Na6NiO4 (Cmc21)

The starting structure is Materials Project mp-1569694.

Method
VASP relaxed the atoms and the lattice in PBE+U, with PBE PAW potentials (O, Na_pv, Ni_pv), a 520 eV cutoff, Gaussian smearing of 0.05 eV, U = 6.2 eV on Ni d and 4×4×4 k-points along the computed cell's own vectors. r2SCAN was run once at that geometry, with no U, from the same starting spins. The spins are collinear and spin–orbit coupling is left out, so no moment has an orbital part. An atom's moment is the part within a sphere round it, so the atoms' moments needn't add up to the cell's. In a test, such moments on V to Ni lay typically 0.2 to 0.4 μB from measured ordered moments. In a test, a search of spin orders like the one below ended with antiparallel spins for three in four known antiferromagnets, and with parallel ones for seven in eight ferromagnets.

Computing times, on virtual CPUs of a shared server
Method | k-points | Work | Runs | Total CPU time
PBE+U (VASP) | 4×4×4 | 1 cell of 22 atoms, relaxed | 5 | 3.4 h
r2SCAN (VASP) | 4×4×4 | 1 cell of 22 atoms, fixed geometry | 1 | 55 min
A total includes any relaxation, mostly from another method's geometry, and further runs for band edges, spin states, other properties or references, whose cells and meshes can differ.

The relaxed crystal lies within 0.1 Å of the higher symmetry P63mc. In a test of crystals so near a higher symmetry, about one in twenty had stopped over 1 meV per atom short of its minimum. The PBE+U formation energy is against the pure elements, each relaxed by the same method but with no U on Ni. It includes the fitted corrections of Wang et al. (2021) that the Materials Project uses: −0.687 eV for each O and −2.541 eV for each Ni. In a test on known compounds, such values lay typically 0.05 eV per atom from measured enthalpies, and over 0.18 in one case of ten. It doesn't show whether the crystal is stable against other compounds.

Structure
The crystal is orthorhombic (Cmc21). Its 22-atom cell in POSCAR format:
Na6NiO4
1.0
3.8104 -6.6252 0.0024
3.8104 6.6252 0.0024
-0.0038 0 5.9247
O Na Ni
8 12 2
Direct
0.6208 0.8088 0.6401
0.1911 0.3792 0.6401
0.3313 0.6686 0.096
0.1902 0.8097 0.6422
0.8097 0.1902 0.1422
0.8088 0.6208 0.1401
0.6686 0.3313 0.596
0.3792 0.1911 0.1401
0.7166 0.8588 0.0311
0.4604 0.5395 0.3645
0.1411 0.2834 0.0311
0.4621 0.9232 0.3686
0.0767 0.5379 0.3686
0.8581 0.1418 0.5319
0.1418 0.8581 0.0319
0.9232 0.4621 0.8686
0.5379 0.0767 0.8686
0.8588 0.7166 0.5311
0.5395 0.4604 0.8645
0.2834 0.1411 0.5311
0.3338 0.6661 0.7619
0.6661 0.3338 0.2619

Spin moments in μB, in the same order of atoms:
PBE+U: 0.04 0.04 0.05 0.04 0.04 0.04 0.05 0.04 0.00 0.00 0.00 0.00 0.00 0.00 0.00 0.00 0.00 0.00 0.00 0.00 1.76 1.76
r2SCAN: 0.07 0.07 0.08 0.07 0.07 0.07 0.08 0.07 0.00 0.00 0.00 0.00 0.00 0.00 0.00 0.00 0.00 0.00 0.00 0.00 1.60 1.60

Results
Property | Method and value
Net spin moment of the 22-atom cell | PBE+U gives 4.00 μB, r2SCAN gives 4.00 μB
Formation energy | PBE+U gives −1.404 eV/atom
Volume | PBE+U gives 13.60 Å³ per atom

In PBE+U the state given has parallel spins, and a gap at the computed k-points. Its spins started with sizes of 3 μB on Ni. The crystal was first relaxed from a start with parallel spins, and one other pattern of signs was then tried at that geometry. The first state is the one given. The other had antiparallel spins that cancel, and lay within 1 meV per atom of Ni of it, above or below. So small a difference leaves the true order open. The relaxation kept the symmetry of the atoms and their starting spins. Any distortions of under 0.02 Å were then averaged out. The crystal started in the space group Cc and ended in Cmc21.